Relaxed structures: Co2Al5

In Co2Al5, one Al atom in 20 (next to 6 Al and 6 Co) was replaced by Sb or Au. All runs used one cell of 28 atoms, in which the atoms and the lattice relaxed.

Co2Al5 (P63/mmc), relaxed in BEEF-vdW (VASP):
{"group": "P6_3/mmc", "cell": {"a": 7.667, "c": 7.595}, "sites": [["Al", "2a", 0, 0, 0], ["Al", "6h", 0.065, 0.5325, 0.75], ["Al", "12k", 0.1947, 0.3894, 0.0591], ["Co", "2c", "1/3", "2/3", 0.25], ["Co", "6h", 0.1269, 0.2537, 0.75]]}

Co2Al5 (P63/mmc), relaxed in r2SCAN+SOC (our DFT code):
{"group": "P6_3/mmc", "cell": {"a": 7.614, "c": 7.519}, "sites": [["Al", "2a", 0, 0, 0], ["Al", "6h", 0.0636, 0.5318, 0.75], ["Al", "12k", 0.1938, 0.3876, 0.061], ["Co", "2c", "1/3", "2/3", 0.25], ["Co", "6h", 0.1269, 0.2539, 0.75]]}

Co2Al5 (P63/mmc), relaxed in HSEsol (our DFT code):
{"group": "P6_3/mmc", "cell": {"a": 7.546, "c": 7.466}, "sites": [["Al", "2a", 0, 0, 0], ["Al", "6h", 0.0669, 0.5334, 0.75], ["Al", "12k", 0.1942, 0.3885, 0.0613], ["Co", "2c", "1/3", "2/3", 0.25], ["Co", "6h", 0.1276, 0.2551, 0.75]]}

Sb substituting for Al (next to 6 Al and 6 Co) in Co2Al5 (P63/mmc), 1 in 20, relaxed in r2SCAN (our DFT code):
{"group": "P-3m1", "cell": {"a": 7.711, "c": 7.512}, "sites": [["Al", "1a", 0, 0, 0], ["Al", "6i", 0.0571, 0.5286, 0.7541], ["Al", "6i", 0.1926, 0.3851, 0.0612], ["Al", "6i", 0.2032, 0.4064, 0.4467], ["Co", "2d", "1/3", "2/3", 0.2445], ["Co", "6i", 0.1294, 0.2589, 0.7512], ["Sb", "1b", 0, 0, 0.5]]}

Sb substituting for Al (next to 6 Al and 6 Co) in Co2Al5 (P63/mmc), 1 in 20, relaxed in PBEsol (our DFT code):
{"group": "P-3m1", "cell": {"a": 7.708, "c": 7.512}, "sites": [["Al", "1a", 0, 0, 0], ["Al", "6i", 0.0594, 0.5297, 0.7546], ["Al", "6i", 0.1929, 0.3857, 0.061], ["Al", "6i", 0.2035, 0.407, 0.4473], ["Co", "2d", "1/3", "2/3", 0.2446], ["Co", "6i", 0.1294, 0.2589, 0.7512], ["Sb", "1b", 0, 0, 0.5]]}

Sb substituting for Al (next to 6 Al and 6 Co) in Co2Al5 (P63/mmc), 1 in 20, relaxed in BEEF-vdW (VASP):
{"group": "P-3m1", "cell": {"a": 7.767, "c": 7.595}, "sites": [["Al", "1a", 0, 0, 0], ["Al", "6i", 0.0588, 0.5294, 0.7545], ["Al", "6i", 0.1934, 0.3867, 0.0596], ["Al", "6i", 0.2045, 0.409, 0.4496], ["Co", "2d", "1/3", "2/3", 0.2445], ["Co", "6i", 0.1295, 0.2591, 0.7518], ["Sb", "1b", 0, 0, 0.5]]}

Sb substituting for Al (next to 6 Al and 6 Co) in Co2Al5 (P63/mmc), 1 in 20, relaxed in r2SCAN+SOC (our DFT code):
{"group": "P-3m1", "cell": {"a": 7.712, "c": 7.512}, "sites": [["Al", "1a", 0, 0, 0], ["Al", "6i", 0.0571, 0.5285, 0.7541], ["Al", "6i", 0.1925, 0.385, 0.0613], ["Al", "6i", 0.2032, 0.4064, 0.4467], ["Co", "2d", "1/3", "2/3", 0.2445], ["Co", "6i", 0.1295, 0.259, 0.7512], ["Sb", "1b", 0, 0, 0.5]]}

Sb substituting for Al (next to 6 Al and 6 Co) in Co2Al5 (P63/mmc), 1 in 20, relaxed in HSEsol (our DFT code):
{"group": "P-3m1", "cell": {"a": 7.635, "c": 7.459}, "sites": [["Al", "1a", 0, 0, 0], ["Al", "6i", 0.0605, 0.5302, 0.7541], ["Al", "6i", 0.1936, 0.3873, 0.0606], ["Al", "6i", 0.2034, 0.4067, 0.4464], ["Co", "2d", "1/3", "2/3", 0.2455], ["Co", "6i", 0.1295, 0.259, 0.7507], ["Sb", "1b", 0, 0, 0.5]]}

Sb substituting for Al (next to 6 Al and 6 Co) in Co2Al5 (P63/mmc), 1 in 20, relaxed in HSE06 (our DFT code):
{"group": "P-3m1", "cell": {"a": 7.683, "c": 7.505}, "sites": [["Al", "1a", 0, 0, 0], ["Al", "6i", 0.0597, 0.5298, 0.7542], ["Al", "6i", 0.1937, 0.3874, 0.0603], ["Al", "6i", 0.2036, 0.4073, 0.4471], ["Co", "2d", "1/3", "2/3", 0.2456], ["Co", "6i", 0.13, 0.26, 0.7507], ["Sb", "1b", 0, 0, 0.5]]}

Au substituting for Al (next to 6 Al and 6 Co) in Co2Al5 (P63/mmc), 1 in 20, relaxed in r2SCAN (our DFT code):
{"group": "P-3m1", "cell": {"a": 7.645, "c": 7.571}, "sites": [["Al", "1a", 0, 0, 0], ["Al", "6i", 0.063, 0.5315, 0.749], ["Al", "6i", 0.1945, 0.389, 0.4407], ["Al", "6i", 0.1946, 0.3891, 0.0605], ["Au", "1b", 0, 0, 0.5], ["Co", "2d", "1/3", "2/3", 0.2487], ["Co", "6i", 0.131, 0.262, 0.7569]]}

Au substituting for Al (next to 6 Al and 6 Co) in Co2Al5 (P63/mmc), 1 in 20, relaxed in PBEsol (our DFT code):
{"group": "P-3m1", "cell": {"a": 7.64, "c": 7.567}, "sites": [["Al", "1a", 0, 0, 0], ["Al", "6i", 0.0651, 0.5325, 0.749], ["Al", "6i", 0.1945, 0.3891, 0.441], ["Al", "6i", 0.1949, 0.3899, 0.0602], ["Au", "1b", 0, 0, 0.5], ["Co", "2d", "1/3", "2/3", 0.2494], ["Co", "6i", 0.1307, 0.2614, 0.7568]]}

Au substituting for Al (next to 6 Al and 6 Co) in Co2Al5 (P63/mmc), 1 in 20, relaxed in BEEF-vdW (VASP):
{"group": "P-3m1", "cell": {"a": 7.702, "c": 7.656}, "sites": [["Al", "1a", 0, 0, 0], ["Al", "6i", 0.0647, 0.5323, 0.7496], ["Al", "6i", 0.1953, 0.3906, 0.0593], ["Al", "6i", 0.1957, 0.3915, 0.4434], ["Au", "1b", 0, 0, 0.5], ["Co", "2d", "1/3", "2/3", 0.2491], ["Co", "6i", 0.131, 0.2619, 0.7578]]}

Au substituting for Al (next to 6 Al and 6 Co) in Co2Al5 (P63/mmc), 1 in 20, relaxed in r2SCAN+SOC (our DFT code):
{"group": "P-3m1", "cell": {"a": 7.644, "c": 7.57}, "sites": [["Al", "1a", 0, 0, 0], ["Al", "6i", 0.0631, 0.5316, 0.7491], ["Al", "6i", 0.1944, 0.3888, 0.4406], ["Al", "6i", 0.1946, 0.3892, 0.0603], ["Au", "1b", 0, 0, 0.5], ["Co", "2d", "1/3", "2/3", 0.2485], ["Co", "6i", 0.1309, 0.2618, 0.7566]]}

Au substituting for Al (next to 6 Al and 6 Co) in Co2Al5 (P63/mmc), 1 in 20, relaxed in HSEsol (our DFT code):
{"group": "P-3m1", "cell": {"a": 7.577, "c": 7.515}, "sites": [["Al", "1a", 0, 0, 0], ["Al", "6i", 0.0663, 0.5332, 0.7494], ["Al", "6i", 0.1946, 0.3891, 0.4404], ["Al", "6i", 0.1954, 0.3908, 0.0601], ["Au", "1b", 0, 0, 0.5], ["Co", "2d", "1/3", "2/3", 0.249], ["Co", "6i", 0.1319, 0.2638, 0.757]]}

Au substituting for Al (next to 6 Al and 6 Co) in Co2Al5 (P63/mmc), 1 in 20, relaxed in HSE06 (our DFT code):
{"group": "P-3m1", "cell": {"a": 7.624, "c": 7.562}, "sites": [["Al", "1a", 0, 0, 0], ["Al", "6i", 0.0658, 0.5329, 0.7493], ["Al", "6i", 0.1947, 0.3895, 0.441], ["Al", "6i", 0.1955, 0.391, 0.0599], ["Au", "1b", 0, 0, 0.5], ["Co", "2d", "1/3", "2/3", 0.2492], ["Co", "6i", 0.1325, 0.265, 0.7573]]}
